Crystal record: AgGa2Si5 (C2/m)

This crystal was modelled from AgGa2Al5 (C2/m) by replacing Al by Si.

Method
We optimised the atoms and lattice with plane-wave PBEsol in our DFT code, keeping the symmetry.

Computing times, on virtual CPUs of a shared AMD EPYC server
Method | k-points | One run
PBEsol (our DFT code) | 7×7×9 | 43 s on 1 CPU
One run is the wall time to compute the 8-atom cell from scratch, at fixed geometry with those k-points, plus any analysis of its bands, orbitals and charges, which differs between methods.

The cell's proportions changed by 27% as it relaxed. A machine-learned potential finds that this structure, once disturbed, distorts and gains at least 49 meV per atom. The density of states is a broadened average over interpolated bands, and can be 20% or more from the value at the Fermi level itself.

Structure
The crystal is monoclinic (C2/m). Its primitive cell in extended XYZ format, in Å:
8
Lattice="3.681 -3.685 -0.2059 3.681 3.685 -0.2059 -3.7355 0 4.9101" pbc="T T T"
Si 3.681 0 -0.206
Si -1.868 0 2.455
Si 1.813 0 2.249
Si -0.027 1.842 2.352
Si -0.027 -1.842 2.352
Ga 1.841 1.842 -0.103
Ga 1.841 -1.842 -0.103
Ag 0 0 0

Properties
Method | Formation energy (eV/atom) | Volume per atom (Å³) | Density of states at E_F (states/eV per atom) | Highest phonon at Γ (cm⁻¹)
PBEsol | 0.328 | 15.94 | 0.33 | 261

It has no band gap in PBEsol. With 10×10×11 k-points in place of 7×7×9, PBEsol gives a density of states at E_F of 0.41 states/eV per atom. r2SCAN in the program GPAW has no result, as it relaxes the crystal to another structure. The hybrid HSE03 in our DFT code has no result, as its relaxation didn't settle in 14 steps.

Stability
At 0 K, PBEsol finds it unstable, with imaginary vibration at the zone centre (down to 123i cm⁻¹). In PBEsol it is unstable against its elements.